Relaxed structures from a DFT study of Y on C's site in C (Fd-3m)

They can include metastable forms and reference structures, such as a clean host or a free molecule. Learned potentials proposed many of the starting structures, and made any amorphous part.

A periodic cell (C127Y, charge -1), relaxed in r2SCAN:
128
Lattice="7.1195 -7.1195 0 7.1195 0 7.1195 0 -7.1195 7.1195" pbc="T T T"
C 4.86 -3.969 1.326
C 3.144 -2.251 1.322
C 1.568 -0.65 1.537
C 6.42 -5.513 1.609
C 3.989 -4.889 2.229
C 2.228 -3.123 2.224
C 7.605 -8.487 2.254
C 5.737 -6.634 2.275
C 6.684 -7.556 3.117
C 4.86 -5.794 3.15
C 8.454 -5.788 3.115
C 3.112 -4.006 3.111
C 6.686 -3.969 3.149
C 1.329 -2.249 3.136
C 4.897 -2.222 3.109
C 3.144 -0.435 3.138
C 7.569 -10.234 4.002
C 5.789 -8.452 4.002
C 9.347 -8.456 4.01
C 4.003 -6.671 4.005
C 7.567 -6.673 4.006
C 2.229 -4.893 3.993
C 5.779 -4.89 4.017
C 4.003 -3.116 4.002
C 6.679 -9.345 4.892
C 4.899 -7.565 4.892
C 8.458 -7.565 4.895
C 3.147 -5.796 4.865
C 6.677 -5.783 4.896
C 10.237 -5.786 4.892
C 1.33 -3.979 4.866
C 4.898 -4.009 4.896
C 8.457 -4.005 4.893
C 6.685 -2.261 4.857
C 3.112 -2.224 4.893
C 4.859 -0.439 4.855
C 7.61 -11.979 5.747
C 2.271 -6.644 5.745
C 5.789 -10.236 5.786
C 9.348 -10.225 5.78
C 4.01 -8.454 5.784
C 7.566 -8.454 5.783
C 11.108 -8.461 5.776
C 5.788 -6.675 5.783
C 9.344 -6.675 5.783
C 4.016 -4.893 5.78
C 7.566 -4.896 5.784
C 5.779 -3.13 5.777
C 6.417 -0.724 6.4
C 1.585 -5.569 6.458
C 6.685 -11.12 6.683
C 4.898 -9.346 6.674
C 8.458 -9.342 6.672
C 3.126 -7.563 6.674
C 6.678 -7.565 6.672
C 10.231 -7.567 6.671
C 4.902 -5.785 6.672
C 8.457 -5.785 6.672
C 12.012 -5.795 6.682
C 3.147 -3.977 6.683
C 6.676 -4.01 6.671
C 10.237 -4.005 6.673
C 4.859 -2.263 6.679
C 8.454 -2.228 6.675
Y 7.455 -13.772 7.549
C 9.391 -11.977 7.533
C 12.856 -8.507 7.522
C 5.737 -11.964 7.605
C 4.002 -10.232 7.567
C 7.567 -10.23 7.565
C 11.122 -10.237 7.558
C 2.266 -8.489 7.591
C 5.787 -8.454 7.562
C 9.343 -8.454 7.563
C 4.012 -6.675 7.562
C 7.566 -6.675 7.562
C 11.119 -6.676 7.563
C 5.787 -4.896 7.563
C 9.344 -4.896 7.562
C 7.566 -3.119 7.56
C 8.454 -11.122 8.45
C 12.013 -7.557 8.444
C 6.683 -2.229 8.443
C 6.676 -9.34 8.454
C 10.237 -9.345 8.451
C 4.901 -7.565 8.452
C 8.457 -7.565 8.452
C 3.127 -5.786 8.45
C 6.678 -5.785 8.452
C 10.231 -5.783 8.454
C 4.899 -4.005 8.452
C 8.457 -4.008 8.452
C 11.13 -12.015 9.341
C 5.779 -10.22 9.348
C 9.345 -10.234 9.342
C 12.908 -10.234 9.339
C 4.014 -8.457 9.344
C 7.566 -8.454 9.341
C 11.126 -8.453 9.34
C 5.787 -6.675 9.341
C 9.343 -6.676 9.342
C 7.566 -4.896 9.341
C 9.387 -13.824 9.376
C 7.536 -11.966 9.392
C 10.238 -11.126 10.232
C 8.457 -9.345 10.233
C 12.02 -9.342 10.23
C 6.676 -7.567 10.228
C 10.237 -7.564 10.233
C 4.899 -5.786 10.233
C 8.458 -5.785 10.229
C 6.679 -4.005 10.233
C 11.121 -13.798 11.119
C 9.344 -12.016 11.123
C 12.909 -12.018 11.124
C 7.56 -10.235 11.123
C 11.127 -10.235 11.123
C 5.779 -8.461 11.107
C 9.344 -8.454 11.122
C 7.566 -6.678 11.118
C 12.02 -11.128 12.015
C 10.238 -9.344 12.013
C 8.453 -7.562 12.01
C 6.685 -5.796 12.009
C 12.855 -13.839 12.851
C 11.126 -12.017 12.905
C 9.344 -10.236 12.903
C 7.535 -8.504 12.854

A periodic cell (C127Y, charge +1), relaxed in r2SCAN:
128
Lattice="7.1195 -7.1195 0 7.1195 0 7.1195 0 -7.1195 7.1195" pbc="T T T"
C 3.135 -2.242 1.324
C 4.852 -3.956 1.35
C 1.516 -0.563 1.442
C 6.449 -5.427 1.683
C 7.604 -8.467 2.233
C 3.981 -4.881 2.236
C 2.225 -3.117 2.22
C 5.744 -6.624 2.302
C 6.691 -7.549 3.123
C 8.471 -5.78 3.128
C 3.102 -4.001 3.117
C 1.334 -2.238 3.125
C 4.886 -2.218 3.106
C 3.133 -0.437 3.127
C 4.85 -5.766 3.162
C 6.668 -3.955 3.162
C 7.57 -10.234 4.002
C 5.793 -8.451 4.003
C 9.344 -8.453 4.003
C 4 -6.675 4.012
C 7.574 -6.667 4.012
C 2.223 -4.897 4.003
C 5.775 -4.883 4.03
C 3.998 -3.115 4.002
C 6.666 -2.274 4.843
C 4.853 -0.464 4.845
C 6.686 -9.343 4.893
C 4.904 -7.563 4.894
C 8.46 -7.564 4.896
C 3.131 -5.794 4.88
C 6.679 -5.781 4.901
C 10.246 -5.787 4.895
C 1.332 -3.992 4.88
C 4.886 -4.012 4.899
C 8.467 -4.009 4.894
C 3.102 -2.23 4.888
C 7.601 -12.003 5.772
C 5.793 -10.232 5.785
C 9.344 -10.235 5.784
C 4.017 -8.454 5.781
C 7.569 -8.452 5.785
C 11.101 -8.469 5.769
C 2.258 -6.665 5.768
C 5.79 -6.674 5.785
C 9.348 -6.674 5.783
C 4.005 -4.899 5.787
C 7.571 -4.897 5.784
C 5.774 -3.144 5.771
C 6.452 -0.8 6.319
C 1.503 -5.673 6.566
C 6.691 -11.112 6.684
C 4.903 -9.343 6.673
C 8.461 -9.342 6.673
C 3.132 -7.568 6.67
C 6.681 -7.564 6.673
C 10.231 -7.568 6.668
C 4.901 -5.786 6.673
C 8.461 -5.786 6.673
C 12.012 -5.797 6.686
C 3.132 -3.991 6.682
C 6.679 -4.014 6.669
C 10.245 -4.008 6.673
C 4.85 -2.275 6.654
C 8.472 -2.242 6.669
C 12.864 -8.535 7.512
Y 7.151 -13.798 7.576
C 9.38 -11.997 7.553
C 5.748 -11.936 7.608
C 4.002 -10.227 7.562
C 7.573 -10.224 7.57
C 11.121 -10.244 7.561
C 2.266 -8.476 7.572
C 5.79 -8.451 7.561
C 9.347 -8.454 7.563
C 4.014 -6.675 7.562
C 7.569 -6.675 7.562
C 11.115 -6.674 7.562
C 5.789 -4.898 7.562
C 9.348 -4.896 7.56
C 7.574 -3.126 7.553
C 10.245 -9.342 8.449
C 12.009 -7.552 8.438
C 6.691 -2.236 8.437
C 8.473 -11.106 8.457
C 6.679 -9.335 8.455
C 4.902 -7.563 8.45
C 8.46 -7.564 8.451
C 3.132 -5.782 8.454
C 6.681 -5.786 8.451
C 10.231 -5.781 8.455
C 4.904 -4.006 8.452
C 8.46 -4.009 8.45
C 11.136 -12.014 9.342
C 9.359 -10.226 9.344
C 12.913 -10.236 9.338
C 4.008 -8.451 9.338
C 7.571 -8.452 9.34
C 11.134 -8.454 9.341
C 5.79 -6.674 9.339
C 9.347 -6.675 9.341
C 7.569 -4.897 9.339
C 9.382 -13.805 9.358
C 7.592 -11.94 9.413
C 5.775 -10.207 9.353
C 10.25 -11.123 10.233
C 8.466 -9.341 10.229
C 12.031 -9.342 10.228
C 6.679 -7.567 10.223
C 10.243 -7.562 10.23
C 4.904 -5.785 10.231
C 8.46 -5.786 10.229
C 6.686 -4.006 10.231
C 11.122 -13.794 11.114
C 9.36 -12.013 11.128
C 12.912 -12.017 11.121
C 7.578 -10.234 11.123
C 11.138 -10.233 11.121
C 5.776 -8.465 11.094
C 9.359 -8.457 11.116
C 7.573 -6.683 11.113
C 12.03 -11.126 12.014
C 10.249 -9.347 12.011
C 8.471 -7.569 11.996
C 6.692 -5.797 12.001
C 12.869 -13.841 12.825
C 7.593 -8.528 12.828
C 11.135 -12.015 12.903
C 9.358 -10.243 12.9

A periodic cell (C127Y, charge +1, atomic moments summing to 1.8 μB), relaxed in r2SCAN:
128
Lattice="7.1195 -7.1195 0 7.1195 0 7.1195 0 -7.1195 7.1195" pbc="T T T"
C 4.857 -3.964 1.34
C 3.141 -2.25 1.33
C 1.559 -0.634 1.519
C 6.437 -5.466 1.645
C 7.59 -8.48 2.248
C 3.986 -4.886 2.231
C 2.227 -3.123 2.223
C 5.744 -6.632 2.283
C 6.687 -7.55 3.123
C 8.457 -5.781 3.126
C 3.11 -4.004 3.115
C 1.342 -2.248 3.135
C 4.893 -2.221 3.108
C 3.14 -0.443 3.137
C 4.858 -5.776 3.153
C 6.679 -3.959 3.159
C 7.563 -10.235 4.003
C 5.789 -8.452 4.003
C 9.346 -8.455 4.011
C 4.001 -6.674 4.008
C 7.569 -6.669 4.012
C 2.225 -4.896 3.996
C 5.779 -4.885 4.024
C 4.002 -3.115 4.002
C 6.678 -2.271 4.846
C 6.681 -9.342 4.894
C 4.9 -7.563 4.893
C 8.459 -7.564 4.898
C 3.138 -5.789 4.87
C 6.677 -5.781 4.9
C 10.241 -5.786 4.894
C 1.339 -3.984 4.871
C 4.892 -4.01 4.897
C 8.462 -4.006 4.893
C 3.11 -2.228 4.891
C 4.858 -0.454 4.852
C 7.588 -11.991 5.76
C 5.789 -10.233 5.785
C 9.345 -10.228 5.783
C 4.012 -8.455 5.781
C 7.566 -8.452 5.785
C 11.105 -8.464 5.773
C 2.259 -6.666 5.755
C 5.788 -6.675 5.784
C 9.346 -6.673 5.784
C 4.01 -4.895 5.783
C 7.569 -4.896 5.784
C 5.778 -3.136 5.773
C 6.436 -0.76 6.355
C 1.542 -5.61 6.5
C 6.686 -11.114 6.685
C 4.9 -9.343 6.673
C 8.458 -9.34 6.673
C 3.129 -7.563 6.673
C 6.679 -7.563 6.673
C 10.232 -7.567 6.67
C 4.901 -5.785 6.673
C 8.458 -5.785 6.672
C 12.015 -5.797 6.685
C 3.139 -3.982 6.676
C 6.677 -4.013 6.669
C 10.241 -4.007 6.673
C 4.857 -2.266 6.663
C 8.458 -2.239 6.668
C 12.863 -8.516 7.52
Y 7.332 -13.803 7.574
C 5.745 -11.952 7.601
C 9.38 -11.985 7.554
C 4.002 -10.23 7.563
C 7.569 -10.224 7.568
C 11.121 -10.24 7.561
C 2.263 -8.485 7.569
C 5.788 -8.452 7.561
C 9.346 -8.453 7.563
C 4.013 -6.675 7.562
C 7.568 -6.675 7.562
C 11.118 -6.675 7.562
C 5.788 -4.897 7.562
C 9.346 -4.897 7.561
C 7.569 -3.125 7.556
C 12.014 -7.552 8.439
C 3.13 -5.785 8.45
C 6.686 -2.236 8.437
C 8.459 -11.109 8.456
C 6.677 -9.336 8.455
C 10.241 -9.342 8.45
C 4.902 -7.564 8.451
C 8.458 -7.564 8.451
C 6.679 -5.786 8.45
C 10.232 -5.783 8.454
C 4.9 -4.006 8.45
C 8.459 -4.011 8.451
C 11.131 -12.014 9.342
C 9.352 -10.228 9.343
C 12.909 -10.235 9.339
C 4.012 -8.455 9.342
C 7.569 -8.453 9.34
C 11.132 -8.452 9.34
C 5.788 -6.674 9.34
C 9.346 -6.676 9.34
C 7.566 -4.898 9.339
C 9.382 -13.801 9.371
C 7.563 -11.943 9.411
C 5.779 -10.213 9.351
C 10.243 -11.123 10.232
C 8.461 -9.343 10.231
C 12.025 -9.342 10.228
C 6.677 -7.567 10.224
C 10.241 -7.563 10.229
C 4.9 -5.786 10.23
C 8.458 -5.786 10.227
C 6.681 -4.007 10.23
C 11.121 -13.794 11.117
C 9.352 -12.013 11.127
C 12.908 -12.017 11.121
C 7.57 -10.234 11.122
C 11.132 -10.233 11.122
C 5.779 -8.464 11.1
C 9.351 -8.456 11.116
C 7.569 -6.68 11.112
C 12.025 -11.126 12.014
C 10.242 -9.345 12.011
C 8.458 -7.568 11.998
C 6.686 -5.798 12.002
C 12.865 -13.834 12.84
C 7.562 -8.525 12.831
C 11.133 -12.016 12.903
C 9.352 -10.24 12.9

A periodic cell (C127Y, charge +3, atomic moments summing to 1.7 μB), relaxed in r2SCAN:
128
Lattice="7.1195 -7.1195 0 7.1195 0 7.1195 0 -7.1195 7.1195" pbc="T T T"
C 3.136 -2.247 1.338
C 4.851 -3.957 1.358
C 1.569 -0.641 1.527
C 6.455 -5.437 1.679
C 7.576 -8.475 2.242
C 3.983 -4.882 2.235
C 2.225 -3.121 2.224
C 5.753 -6.628 2.292
C 6.688 -7.546 3.131
C 8.458 -5.776 3.138
C 3.105 -4.001 3.116
C 1.343 -2.248 3.135
C 4.885 -2.219 3.106
C 3.135 -0.451 3.134
C 4.852 -5.759 3.161
C 6.659 -3.951 3.167
C 7.561 -10.235 4.002
C 5.79 -8.454 4.004
C 9.344 -8.456 4.009
C 4 -6.68 4.011
C 7.571 -6.667 4.02
C 2.225 -4.894 3.996
C 5.775 -4.883 4.032
C 4.001 -3.115 4.003
C 6.659 -2.279 4.838
C 4.852 -0.471 4.844
C 6.682 -9.342 4.895
C 4.903 -7.564 4.894
C 8.46 -7.563 4.9
C 3.135 -5.78 4.871
C 6.675 -5.781 4.905
C 10.243 -5.786 4.896
C 1.342 -3.983 4.87
C 4.885 -4.012 4.899
C 8.462 -4.01 4.896
C 3.106 -2.229 4.889
C 7.575 -11.994 5.763
C 5.789 -10.232 5.784
C 9.344 -10.228 5.781
C 4.016 -8.457 5.78
C 7.568 -8.452 5.785
C 11.103 -8.467 5.77
C 2.252 -6.687 5.764
C 5.788 -6.676 5.787
C 9.349 -6.673 5.785
C 4.007 -4.898 5.785
C 7.57 -4.898 5.786
C 5.775 -3.144 5.77
C 6.455 -0.792 6.326
C 1.569 -5.589 6.479
C 4.851 -2.274 6.647
C 6.687 -11.106 6.691
C 4.902 -9.343 6.673
C 8.461 -9.337 6.674
C 3.136 -7.565 6.673
C 6.681 -7.563 6.674
C 10.231 -7.568 6.669
C 4.903 -5.785 6.673
C 8.459 -5.787 6.674
C 12.015 -5.801 6.688
C 3.135 -3.983 6.667
C 6.675 -4.017 6.669
C 10.243 -4.009 6.674
C 8.46 -2.252 6.663
C 12.873 -8.525 7.515
Y 7.223 -13.795 7.561
C 9.372 -11.995 7.574
C 5.753 -11.944 7.609
C 4 -10.227 7.558
C 7.57 -10.216 7.57
C 11.12 -10.243 7.566
C 2.253 -8.474 7.551
C 5.788 -8.451 7.56
C 9.348 -8.451 7.564
C 4.018 -6.675 7.562
C 7.568 -6.675 7.562
C 11.118 -6.675 7.562
C 5.788 -4.899 7.564
C 9.348 -4.898 7.56
C 7.571 -3.133 7.554
C 10.243 -9.34 8.45
C 12.015 -7.549 8.436
C 6.688 -2.244 8.433
C 8.459 -11.097 8.461
C 6.675 -9.332 8.456
C 4.903 -7.565 8.451
C 8.459 -7.562 8.45
C 3.136 -5.785 8.451
C 6.681 -5.786 8.451
C 10.232 -5.782 8.455
C 4.902 -4.007 8.451
C 8.461 -4.013 8.45
C 11.135 -12.013 9.344
C 9.358 -10.225 9.347
C 12.909 -10.237 9.341
C 4.008 -8.452 9.339
C 7.57 -8.451 9.338
C 11.137 -8.454 9.341
C 5.788 -6.673 9.338
C 9.348 -6.677 9.339
C 7.568 -4.898 9.339
C 9.372 -13.782 9.361
C 7.584 -11.933 9.423
C 5.775 -10.206 9.354
C 10.248 -11.123 10.233
C 8.462 -9.34 10.228
C 12.027 -9.342 10.229
C 6.675 -7.568 10.219
C 10.243 -7.562 10.228
C 4.902 -5.786 10.23
C 8.46 -5.787 10.225
C 6.682 -4.008 10.229
C 11.12 -13.789 11.114
C 9.358 -12.009 11.131
C 12.909 -12.015 11.12
C 7.581 -10.235 11.122
C 11.135 -10.234 11.122
C 5.775 -8.467 11.093
C 9.358 -8.46 11.112
C 7.571 -6.683 11.104
C 12.027 -11.126 12.014
C 10.247 -9.346 12.011
C 8.459 -7.575 11.986
C 6.688 -5.804 11.993
C 12.873 -13.841 12.832
C 7.584 -8.536 12.821
C 11.137 -12.015 12.903
C 9.358 -10.245 12.897

A periodic cell (C127Y, atomic moments summing to 1 μB), relaxed in r2SCAN:
128
Lattice="7.1195 -7.1195 0 7.1195 0 7.1195 0 -7.1195 7.1195" pbc="T T T"
C 4.854 -3.959 1.338
C 3.14 -2.245 1.322
C 1.545 -0.595 1.477
C 6.417 -5.45 1.661
C 7.607 -8.473 2.24
C 3.984 -4.885 2.232
C 2.227 -3.118 2.221
C 5.736 -6.628 2.292
C 6.689 -7.55 3.118
C 8.464 -5.783 3.12
C 3.107 -4.003 3.115
C 1.334 -2.242 3.129
C 4.892 -2.22 3.107
C 3.139 -0.435 3.131
C 4.853 -5.777 3.159
C 6.683 -3.959 3.158
C 7.571 -10.235 4.003
C 5.793 -8.451 4.001
C 9.346 -8.453 4.005
C 3.999 -6.673 4.012
C 7.571 -6.668 4.008
C 2.226 -4.896 4
C 5.778 -4.884 4.024
C 4 -3.115 4.003
C 6.683 -2.27 4.847
C 4.855 -0.45 4.847
C 6.684 -9.344 4.892
C 4.903 -7.564 4.892
C 8.46 -7.563 4.895
C 3.135 -5.795 4.877
C 6.678 -5.782 4.898
C 10.243 -5.786 4.893
C 1.333 -3.99 4.877
C 4.891 -4.01 4.898
C 8.464 -4.007 4.893
C 3.107 -2.227 4.891
C 7.603 -11.998 5.766
C 5.792 -10.234 5.785
C 9.345 -10.232 5.784
C 4.016 -8.454 5.782
C 7.568 -8.453 5.784
C 11.104 -8.464 5.772
C 2.262 -6.66 5.762
C 5.79 -6.674 5.785
C 9.346 -6.673 5.782
C 4.009 -4.896 5.784
C 7.569 -4.896 5.783
C 5.778 -3.137 5.772
C 6.419 -0.774 6.341
C 1.53 -5.643 6.534
C 6.688 -11.118 6.685
C 4.903 -9.344 6.673
C 8.459 -9.342 6.673
C 3.132 -7.568 6.67
C 6.68 -7.564 6.673
C 10.231 -7.567 6.669
C 4.901 -5.786 6.673
C 8.459 -5.785 6.672
C 12.014 -5.796 6.683
C 3.136 -3.988 6.683
C 6.678 -4.011 6.669
C 10.243 -4.006 6.673
C 4.854 -2.271 6.666
C 8.465 -2.235 6.67
C 9.383 -11.992 7.548
C 12.857 -8.523 7.516
Y 7.257 -13.813 7.576
C 5.739 -11.946 7.604
C 4.002 -10.227 7.564
C 7.571 -10.228 7.568
C 11.12 -10.243 7.559
C 2.269 -8.48 7.577
C 5.79 -8.452 7.562
C 9.346 -8.454 7.563
C 4.013 -6.675 7.562
C 7.568 -6.675 7.562
C 11.117 -6.674 7.562
C 5.79 -4.897 7.561
C 9.346 -4.895 7.561
C 7.572 -3.121 7.555
C 12.013 -7.553 8.44
C 6.689 -2.232 8.438
C 8.464 -11.115 8.455
C 6.678 -9.338 8.455
C 10.242 -9.343 8.45
C 4.902 -7.564 8.451
C 8.459 -7.564 8.452
C 3.132 -5.783 8.454
C 6.68 -5.785 8.451
C 10.231 -5.782 8.454
C 4.903 -4.005 8.451
C 8.46 -4.008 8.451
C 11.136 -12.014 9.341
C 9.353 -10.229 9.343
C 12.912 -10.234 9.338
C 4.011 -8.454 9.341
C 7.57 -8.453 9.341
C 11.132 -8.453 9.34
C 5.79 -6.675 9.34
C 9.346 -6.676 9.341
C 7.568 -4.897 9.34
C 9.387 -13.81 9.365
C 7.565 -11.947 9.407
C 5.779 -10.213 9.352
C 10.246 -11.124 10.231
C 8.463 -9.343 10.23
C 12.027 -9.342 10.229
C 6.678 -7.567 10.226
C 10.242 -7.563 10.231
C 4.903 -5.785 10.232
C 8.459 -5.786 10.23
C 6.684 -4.005 10.231
C 11.121 -13.796 11.114
C 9.353 -12.013 11.125
C 12.912 -12.017 11.122
C 7.572 -10.234 11.122
C 11.133 -10.234 11.121
C 5.779 -8.464 11.1
C 9.353 -8.455 11.117
C 7.571 -6.681 11.116
C 12.027 -11.126 12.014
C 10.245 -9.345 12.012
C 8.464 -7.567 12.003
C 6.688 -5.797 12.005
C 12.86 -13.837 12.834
C 7.566 -8.52 12.836
C 11.132 -12.015 12.903
C 9.353 -10.239 12.9

A periodic cell (C127Y, charge +2, atomic moments summing to 0.8 μB), relaxed in r2SCAN:
128
Lattice="7.1195 -7.1195 0 7.1195 0 7.1195 0 -7.1195 7.1195" pbc="T T T"
C 3.134 -2.246 1.331
C 4.853 -3.958 1.353
C 1.533 -0.609 1.491
C 6.458 -5.432 1.681
C 7.586 -8.474 2.24
C 3.984 -4.883 2.234
C 2.224 -3.121 2.222
C 5.756 -6.626 2.291
C 6.689 -7.549 3.128
C 8.464 -5.776 3.135
C 3.105 -4.003 3.115
C 1.339 -2.244 3.131
C 4.885 -2.219 3.106
C 3.133 -0.443 3.132
C 4.854 -5.763 3.158
C 6.663 -3.951 3.166
C 7.565 -10.235 4.003
C 5.79 -8.452 4.004
C 9.343 -8.454 4.008
C 4.001 -6.676 4.009
C 7.572 -6.667 4.016
C 2.224 -4.896 3.998
C 5.775 -4.883 4.03
C 3.997 -3.115 4.002
C 6.663 -2.28 4.838
C 4.854 -0.467 4.846
C 6.683 -9.342 4.894
C 4.902 -7.563 4.894
C 8.46 -7.563 4.899
C 3.132 -5.787 4.873
C 6.677 -5.782 4.903
C 10.245 -5.787 4.898
C 1.339 -3.986 4.874
C 4.885 -4.012 4.898
C 8.465 -4.01 4.896
C 3.105 -2.228 4.889
C 7.586 -11.995 5.765
C 5.79 -10.232 5.785
C 9.343 -10.229 5.783
C 4.014 -8.456 5.781
C 7.567 -8.451 5.786
C 11.103 -8.467 5.771
C 2.254 -6.674 5.762
C 5.788 -6.675 5.786
C 9.348 -6.674 5.785
C 4.006 -4.897 5.785
C 7.57 -4.898 5.785
C 5.774 -3.144 5.771
C 6.456 -0.799 6.322
C 1.528 -5.624 6.519
C 6.689 -11.107 6.688
C 4.902 -9.342 6.674
C 8.46 -9.338 6.674
C 3.131 -7.565 6.673
C 6.679 -7.563 6.674
C 10.232 -7.567 6.669
C 4.9 -5.786 6.673
C 8.46 -5.787 6.674
C 12.016 -5.801 6.689
C 3.134 -3.985 6.675
C 6.677 -4.016 6.669
C 10.245 -4.011 6.675
C 4.852 -2.273 6.651
C 8.465 -2.25 6.663
C 12.873 -8.526 7.513
Y 7.219 -13.792 7.569
C 9.376 -11.989 7.562
C 5.755 -11.944 7.61
C 4.002 -10.228 7.561
C 7.572 -10.22 7.57
C 11.121 -10.241 7.564
C 2.257 -8.479 7.562
C 5.788 -8.45 7.562
C 9.348 -8.452 7.563
C 4.013 -6.675 7.562
C 7.568 -6.675 7.562
C 11.118 -6.675 7.562
C 5.788 -4.899 7.562
C 9.348 -4.898 7.561
C 7.572 -3.13 7.554
C 10.245 -9.339 8.449
C 12.015 -7.549 8.435
C 6.688 -2.242 8.436
C 8.466 -11.099 8.461
C 6.677 -9.333 8.455
C 4.9 -7.564 8.451
C 8.46 -7.563 8.451
C 3.131 -5.784 8.452
C 6.679 -5.787 8.45
C 10.232 -5.782 8.455
C 4.902 -4.007 8.45
C 8.46 -4.012 8.45
C 11.134 -12.013 9.343
C 9.36 -10.223 9.345
C 12.91 -10.237 9.339
C 4.006 -8.453 9.339
C 7.57 -8.451 9.339
C 11.138 -8.452 9.34
C 5.788 -6.675 9.338
C 9.348 -6.676 9.339
C 7.567 -4.899 9.339
C 9.374 -13.794 9.362
C 7.585 -11.933 9.422
C 5.774 -10.206 9.353
C 10.247 -11.122 10.233
C 8.465 -9.34 10.228
C 12.029 -9.342 10.229
C 6.677 -7.568 10.221
C 10.245 -7.562 10.227
C 4.902 -5.786 10.23
C 8.459 -5.786 10.226
C 6.683 -4.008 10.23
C 11.121 -13.792 11.115
C 9.359 -12.012 11.131
C 12.91 -12.017 11.12
C 7.581 -10.235 11.121
C 11.136 -10.234 11.122
C 5.775 -8.467 11.093
C 9.359 -8.457 11.113
C 7.572 -6.683 11.108
C 12.029 -11.127 12.014
C 10.247 -9.346 12.01
C 8.464 -7.573 11.989
C 6.689 -5.801 11.997
C 12.875 -13.843 12.833
C 7.585 -8.536 12.821
C 11.139 -12.017 12.904
C 9.36 -10.245 12.899

A periodic cell (C127Y, charge -1), relaxed in r2SCAN:
128
Lattice="7.1195 -7.1195 0 7.1195 0 7.1195 0 -7.1195 7.1195" pbc="T T T"
C 4.853 -3.96 1.328
C 3.126 -2.231 1.316
C 1.497 -0.586 1.474
C 6.415 -5.517 1.636
C 7.583 -8.463 2.234
C 3.982 -4.882 2.226
C 2.218 -3.108 2.216
C 5.73 -6.634 2.281
C 6.672 -7.551 3.114
C 4.853 -5.788 3.149
C 8.449 -5.777 3.113
C 3.106 -3.994 3.103
C 6.681 -3.961 3.148
C 1.32 -2.229 3.119
C 4.889 -2.212 3.103
C 3.126 -0.425 3.121
C 7.565 -10.22 3.991
C 5.784 -8.447 4
C 9.337 -8.445 3.997
C 4 -6.665 3.999
C 7.56 -6.666 4.002
C 2.229 -4.883 3.983
C 5.774 -4.883 4.016
C 3.997 -3.105 3.996
C 6.681 -2.258 4.85
C 4.854 -0.438 4.85
C 6.675 -9.339 4.889
C 4.894 -7.559 4.889
C 8.451 -7.556 4.889
C 3.151 -5.788 4.853
C 6.671 -5.777 4.894
C 10.232 -5.78 4.889
C 1.334 -3.965 4.854
C 4.894 -4 4.891
C 8.453 -4 4.889
C 3.106 -2.213 4.885
C 7.627 -11.962 5.733
C 2.283 -6.636 5.732
C 5.787 -10.232 5.784
C 9.348 -10.212 5.773
C 11.102 -8.456 5.772
C 4.006 -8.449 5.78
C 7.562 -8.447 5.779
C 5.783 -6.669 5.78
C 9.338 -6.668 5.779
C 4.017 -4.883 5.773
C 7.561 -4.89 5.78
C 5.774 -3.126 5.773
C 1.632 -5.542 6.435
C 6.416 -0.746 6.409
C 6.689 -11.111 6.685
C 4.894 -9.339 6.67
C 8.456 -9.333 6.667
C 3.123 -7.555 6.666
C 6.673 -7.559 6.668
C 10.225 -7.56 6.667
C 4.899 -5.778 6.667
C 8.452 -5.779 6.669
C 12.004 -5.793 6.684
C 3.151 -3.962 6.678
C 6.672 -4.004 6.667
C 10.232 -3.998 6.67
C 4.854 -2.259 6.678
C 8.449 -2.223 6.666
Y 7.391 -13.646 7.428
C 9.404 -11.961 7.528
C 12.849 -8.51 7.526
C 5.728 -11.956 7.62
C 3.991 -10.219 7.563
C 7.566 -10.222 7.564
C 11.121 -10.229 7.554
C 2.243 -8.465 7.577
C 5.783 -8.447 7.558
C 9.34 -8.447 7.559
C 4.007 -6.667 7.557
C 7.561 -6.669 7.558
C 11.113 -6.672 7.562
C 5.784 -4.89 7.558
C 9.338 -4.889 7.558
C 7.559 -3.112 7.555
C 8.45 -11.116 8.445
C 10.233 -9.339 8.448
C 4.895 -7.557 8.446
C 8.453 -7.558 8.448
C 12.009 -7.553 8.444
C 3.124 -5.775 8.445
C 6.673 -5.779 8.448
C 4.895 -3.999 8.448
C 8.451 -3.999 8.446
C 6.672 -2.224 8.442
C 6.671 -9.333 8.452
C 10.225 -5.777 8.451
C 11.127 -12.009 9.338
C 5.773 -10.211 9.346
C 9.341 -10.229 9.338
C 12.903 -10.23 9.337
C 4.001 -8.445 9.335
C 7.562 -8.448 9.337
C 11.121 -8.448 9.338
C 5.783 -6.669 9.336
C 9.339 -6.67 9.337
C 7.561 -4.889 9.337
C 9.362 -13.805 9.355
C 7.532 -11.96 9.397
C 10.234 -11.12 10.229
C 8.453 -9.339 10.228
C 12.015 -9.338 10.228
C 6.672 -7.562 10.222
C 10.233 -7.559 10.229
C 4.895 -5.78 10.229
C 8.455 -5.777 10.222
C 6.675 -3.998 10.229
C 11.111 -13.791 11.11
C 9.34 -12.009 11.12
C 12.906 -12.013 11.123
C 7.557 -10.229 11.118
C 11.124 -10.23 11.12
C 5.774 -8.456 11.1
C 9.341 -8.449 11.119
C 7.565 -6.673 11.112
C 12.018 -11.123 12.015
C 10.234 -9.34 12.01
C 8.45 -7.555 12.006
C 6.689 -5.794 12.002
C 12.848 -13.849 12.846
C 7.532 -8.506 12.85
C 11.124 -12.012 12.903
C 9.34 -10.231 12.899
